Relaxed structures: Sn2GeTe3

In Sn2GeTe3, every Ge atom was replaced by Cd or Pb. Each began in the structure of Sn2GeTe3, and the atoms and the lattice relaxed within its symmetry.

Sn2GeTe3 (C2/c), unstable to distortion according to a learned potential, relaxed in BEEF-vdW (VASP):
{"group": "C2/c", "cell": {"a": 7.812, "b": 13.48, "c": 7.777, "beta": 109.31}, "sites": [["Ge", "4e", 0, 0.0801, 0.75], ["Sn", "4e", 0, 0.2491, 0.25], ["Sn", "4e", 0, 0.4147, 0.75], ["Te", "4c", 0.25, 0.25, 0], ["Te", "8f", 0.2334, 0.078, 0.4959]]}

Sn2CdTe3 (C2/c), relaxed in r2SCAN (VASP):
{"group": "C2/c", "cell": {"a": 7.636, "b": 13.362, "c": 7.69, "beta": 109.31}, "sites": [["Cd", "4e", 0, 0.0858, 0.75], ["Sn", "4e", 0, 0.2519, 0.25], ["Sn", "4e", 0, 0.4167, 0.75], ["Te", "4c", 0.25, 0.25, 0], ["Te", "8f", 0.2394, 0.0803, 0.5015]]}

Sn2CdTe3 (C2/c), relaxed in PBEsol (GPAW):
{"group": "C2/c", "cell": {"a": 7.512, "b": 13.165, "c": 7.572, "beta": 109.41}, "sites": [["Cd", "4e", 0, 0.0867, 0.75], ["Sn", "4e", 0, 0.2533, 0.25], ["Sn", "4e", 0, 0.4171, 0.75], ["Te", "4c", 0.25, 0.25, 0], ["Te", "8f", 0.2379, 0.0799, 0.5003]]}

Sn2CdTe3 (C2/c), relaxed in BEEF-vdW (VASP):
{"group": "C2/c", "cell": {"a": 7.779, "b": 13.604, "c": 7.828, "beta": 109.32}, "sites": [["Cd", "4e", 0, 0.086, 0.75], ["Sn", "4e", 0, 0.2527, 0.25], ["Sn", "4e", 0, 0.417, 0.75], ["Te", "4c", 0.25, 0.25, 0], ["Te", "8f", 0.239, 0.0803, 0.501]]}

Sn2PbTe3 (C2/c), relaxed in r2SCAN (VASP):
{"group": "C2/c", "cell": {"a": 7.876, "b": 13.628, "c": 7.866, "beta": 109.45}, "sites": [["Pb", "4e", 0, 0.0817, 0.75], ["Sn", "4e", 0, 0.2485, 0.25], ["Sn", "4e", 0, 0.4164, 0.75], ["Te", "4c", 0.25, 0.25, 0], ["Te", "8f", 0.2417, 0.4143, 0.4976]]}

Sn2PbTe3 (C2/c), relaxed in PBEsol (GPAW):
{"group": "C2/c", "cell": {"a": 7.755, "b": 13.42, "c": 7.745, "beta": 109.45}, "sites": [["Pb", "4e", 0, 0.0811, 0.75], ["Sn", "4e", 0, 0.2473, 0.25], ["Sn", "4e", 0, 0.416, 0.75], ["Te", "4c", 0.25, 0.25, 0], ["Te", "8f", 0.2413, 0.4142, 0.4972]]}

Sn2PbTe3 (C2/c), relaxed in BEEF-vdW (VASP):
{"group": "C2/c", "cell": {"a": 8.011, "b": 13.865, "c": 8.002, "beta": 109.46}, "sites": [["Pb", "4e", 0, 0.0819, 0.75], ["Sn", "4e", 0, 0.2487, 0.25], ["Sn", "4e", 0, 0.4164, 0.75], ["Te", "4c", 0.25, 0.25, 0], ["Te", "8f", 0.2426, 0.4145, 0.498]]}

Sn2CdTe3 (C2/c), held on the lattice of Sn2GeTe3, relaxed in r2SCAN (VASP):
{"group": "C2/c", "cell": {"a": 7.659, "b": 13.228, "c": 7.634, "beta": 109.32}, "sites": [["Cd", "4e", 0, 0.0858, 0.75], ["Sn", "4e", 0, 0.2521, 0.25], ["Sn", "4e", 0, 0.4168, 0.75], ["Te", "4c", 0.25, 0.25, 0], ["Te", "8f", 0.2394, 0.0802, 0.5008]]}

Sn2CdTe3 (C2/c), held on the lattice of Sn2GeTe3, relaxed in PBEsol (GPAW):
{"group": "C2/c", "cell": {"a": 7.535, "b": 13.059, "c": 7.518, "beta": 109.47}, "sites": [["Cd", "4e", 0, 0.087, 0.75], ["Sn", "4e", 0, 0.2537, 0.25], ["Sn", "4e", 0, 0.4173, 0.75], ["Te", "4c", 0.25, 0.25, 0], ["Te", "8f", 0.2378, 0.0798, 0.4996]]}

Sn2CdTe3 (C2/c), held on the lattice of Sn2GeTe3, relaxed in BEEF-vdW (VASP):
{"group": "C2/c", "cell": {"a": 7.81, "b": 13.478, "c": 7.784, "beta": 109.26}, "sites": [["Cd", "4e", 0, 0.0859, 0.75], ["Sn", "4e", 0, 0.2524, 0.25], ["Sn", "4e", 0, 0.4169, 0.75], ["Te", "4c", 0.25, 0.25, 0], ["Te", "8f", 0.239, 0.0802, 0.5005]]}
